Relaxed structures: BP

Films of BP with (110) faces were cut to different thicknesses. Each has the bulk's composition, and bare surfaces. The in-plane lattice was held at the bulk's, and all atoms relaxed.

The (110) surface of BP (F-43m), 11.2 Å film, relaxed in PBEsol (GPAW):
14
Lattice="4.5226 0 0 0 3.198 0 0 0 22.5907" pbc="T T F"
P 3.42 0 6.356
B 2.479 1.599 6.842
B 4.48 0 8.084
P 1.06 1.599 8.092
P 3.349 0 9.686
B 2.222 1.599 9.704
B 4.473 0 11.295
P 1.08 1.599 11.295
P 3.349 0 12.905
B 2.222 1.599 12.887
B 4.48 0 14.506
P 1.06 1.599 14.499
B 2.479 1.599 15.749
P 3.42 0 16.235

The (110) surface of BP (F-43m), 20.8 Å film, relaxed in PBEsol (GPAW):
26
Lattice="4.5226 0 0 0 3.198 0 0 0 32.1815" pbc="T T F"
P 3.442 0 6.355
B 2.501 1.599 6.839
B 4.504 0 8.082
P 1.082 1.599 8.089
P 3.371 0 9.682
B 2.244 1.599 9.701
B 4.496 0 11.29
P 1.103 1.599 11.292
P 3.366 0 12.891
B 2.236 1.599 12.892
B 4.496 0 14.491
P 1.104 1.599 14.491
P 3.365 0 16.091
B 2.235 1.599 16.091
B 4.496 0 17.69
P 1.104 1.599 17.691
P 3.366 0 19.291
B 2.236 1.599 19.29
B 4.496 0 20.891
P 1.103 1.599 20.889
P 3.371 0 22.499
B 2.244 1.599 22.481
B 4.504 0 24.099
P 1.082 1.599 24.093
B 2.501 1.599 25.342
P 3.442 0 25.826
